Monoclinic Al2Se5 from first principles

The starting structure is a calculated one from the Alexandria database (agm002133668).

HSE06+D3: hybrid DFT (VASP), gave the structure
r2SCAN+D3(BJ): meta-GGA DFT (our DFT code), relaxed for itself
PET-OMAD-S+D3(BJ): machine-learned potential, relaxed for itself
r2SCAN: meta-GGA DFT (VASP), at the HSE06+D3 geometry

Computing times, on virtual CPUs of a shared AMD EPYC server
Method | k-points | One run
HSE06+D3 (VASP) | 4×4×4 | not given
r2SCAN+D3(BJ) (our DFT code) | 7×7×7 | 85 s on 1 CPU
r2SCAN (VASP) | 7×7×7 | not given
TASK (VASP) | 7×7×7 | not given
N12-SX (VASP) | 4×4×4 | not given
PET-OMAD-S+D3(BJ) | n/a | under 1 s on 1 CPU
One run is the wall time to compute the 7-atom cell from scratch, at fixed geometry with those k-points, plus any analysis of its bands, orbitals and charges, which differs between methods. Semilocal runs correct the energies, forces and stresses of HSE06+D3 (VASP) and N12-SX (VASP) for a coarse k-mesh, and a single run's time leaves them out.

HSE06+D3 (VASP): In tests on layered crystals, this functional mostly had a layer's own lattice within 1%, but put the layers 2 to 3% too far apart. The HSE06+D3 k-mesh is coarse, which can put its gap about 0.05 eV off.

The crystal is monoclinic (C2/m). Its primitive cell in fractional coordinates:
a, b, c = 3.756, 6.812, 7.606 Å; α, β, γ = 78.81°, 104.3°, 106°
Al 0.6291 0.8638 0.3943
Al 0.3709 0.1362 0.6057
Se 0 0 0
Se 0.8193 0.2352 0.4035
Se 0.1807 0.7648 0.5965
Se 0.5767 0.2705 0.8828
Se 0.4233 0.7295 0.1172

Al has 4 Se at 2.33 to 2.44 Å.

At 0 K, rVV10 in our DFT code finds a vibration that is very soft or unstable, though rVV10 in the program VASP finds no imaginary vibration at the zone centre.

Property | HSE06+D3 | r2SCAN+D3(BJ) | PET-OMAD-S+D3(BJ) | r2SCAN
Band gap (eV) | 2.17 | 1.55 | n/a | 1.59
Formation energy (eV/atom) | n/a | −0.674 | −0.532 | n/a
Volume per atom (Å³) | 25.66 | 24.91 | 22.48 | n/a
Bulk modulus (GPa) | n/a | n/a | 31 | n/a
Harmonic-mean electron mass (m_e) | 0.284 | 0.293 | n/a | 0.304
Harmonic-mean hole mass (m_e) | n/a | 0.81 | n/a | 0.85

In HSE06+D3 the gap is indirect; the valence edge is mainly Se p. TASK in the program VASP disagrees on the harmonic-mean electron mass, giving 0.406 m_e.